In2CO (P-6m2)

This crystal was built from Al2CO (P3m1; itself made from GaN by substitution) by replacing Al by In.

How was it computed?
ABINIT relaxed the cell in LDA, with PseudoDojo v0.4.1 norm-conserving pseudopotentials, a 42 Ha cutoff and 0.1 eV Gaussian smearing. A copy was also relaxed with the machine-learned potential SevenNet-l3i5 and PBE (Quantum ESPRESSO).

Computing times, on virtual CPUs of a shared server
Method | k-points | One run
LDA (ABINIT) | 11×11×8 | 2.3 min on 8 CPUs
PBE (Quantum ESPRESSO) | 11×11×8 | not given
HSE06 (VASP) | 6×6×5 | not given
SevenNet-l3i5 | n/a | under 1 s on 1 CPU
One run is the wall time to compute the 4-atom cell from scratch, at fixed geometry with those k-points, plus any analysis of its bands, orbitals and charges, which differs between methods.

The density of states is a broadened average over interpolated bands, and can be 20% or more from the value at the Fermi level itself. The formation energy's elemental references include diamond-cubic C.

Where are the atoms?
data_In2CO
_symmetry_space_group_name_H-M 'P-6m2'
_symmetry_Int_Tables_number 187
_cell_length_a 3.828
_cell_length_b 3.828
_cell_length_c 4.686
_cell_angle_alpha 90
_cell_angle_beta 90
_cell_angle_gamma 120
loop_
_atom_site_label
_atom_site_fract_x
_atom_site_fract_y
_atom_site_fract_z
C1 0 0 0.5
O1 0.6667 0.3333 0
In1 0 0 0
In2 0.6667 0.3333 0.5

What does the calculation predict?
Property | Method and value
Formation energy (eV/atom) | LDA gives −0.185, SevenNet-l3i5 gives −0.190, PBE gives −0.069
Volume per atom (Å³) | LDA gives 14.86, SevenNet-l3i5 gives 15.75, PBE gives 15.78
Bulk modulus (GPa) | SevenNet-l3i5 gives 112
Density of states at E_F (states/eV per atom) | LDA gives 0.12, PBE gives 0.13
Shear modulus (GPa) | SevenNet-l3i5 gives 44
Debye temperature from elasticity (K) | SevenNet-l3i5 gives 337
Highest phonon at Γ (cm⁻¹) | SevenNet-l3i5 gives 484

It has no band gap in LDA, and the states at the Fermi level are mainly C p and In p.

What is known of its stability?
At 0 K, LDA in the program VASP finds no imaginary vibration at the zone centre.